Relaxed structures: TiSiC2

Hydrostatic pressure was applied to TiSiC2. The atoms and the lattice relaxed at each pressure.

TiSiC2 (P3m1), at 3 GPa, relaxed in PBE (VASP):
{"group": "P3m1", "cell": {"a": 3.183, "c": 10.604}, "sites": [["C", "1a", 0, 0, 0.7505], ["C", "1b", "1/3", "2/3", 0.5161], ["C", "1b", "1/3", "2/3", 0.9852], ["C", "1c", "2/3", "1/3", 0.2504], ["Si", "1a", 0, 0, 0.9316], ["Si", "1b", "1/3", "2/3", 0.6943], ["Ti", "1b", "1/3", "2/3", 0.1815], ["Ti", "1c", "2/3", "1/3", 0.4424]]}

TiSiC2 (P3m1), at 6 GPa, relaxed in PBE (VASP):
{"group": "P3m1", "cell": {"a": 3.166, "c": 10.553}, "sites": [["C", "1a", 0, 0, 0.7506], ["C", "1b", "1/3", "2/3", 0.5163], ["C", "1b", "1/3", "2/3", 0.9851], ["C", "1c", "2/3", "1/3", 0.2504], ["Si", "1a", 0, 0, 0.9317], ["Si", "1b", "1/3", "2/3", 0.6944], ["Ti", "1b", "1/3", "2/3", 0.1812], ["Ti", "1c", "2/3", "1/3", 0.4423]]}

TiSiC2 (P3m1), at 9 GPa, relaxed in PBE (VASP):
{"group": "P3m1", "cell": {"a": 3.151, "c": 10.505}, "sites": [["C", "1a", 0, 0, 0.7506], ["C", "1b", "1/3", "2/3", 0.5164], ["C", "1b", "1/3", "2/3", 0.985], ["C", "1c", "2/3", "1/3", 0.2504], ["Si", "1a", 0, 0, 0.9317], ["Si", "1b", "1/3", "2/3", 0.6946], ["Ti", "1b", "1/3", "2/3", 0.181], ["Ti", "1c", "2/3", "1/3", 0.4422]]}

TiSiC2 (P3m1), at 12 GPa, relaxed in PBE (VASP):
{"group": "P3m1", "cell": {"a": 3.136, "c": 10.46}, "sites": [["C", "1a", 0, 0, 0.7507], ["C", "1b", "1/3", "2/3", 0.5166], ["C", "1b", "1/3", "2/3", 0.9849], ["C", "1c", "2/3", "1/3", 0.2504], ["Si", "1a", 0, 0, 0.9318], ["Si", "1b", "1/3", "2/3", 0.6947], ["Ti", "1b", "1/3", "2/3", 0.1808], ["Ti", "1c", "2/3", "1/3", 0.4421]]}
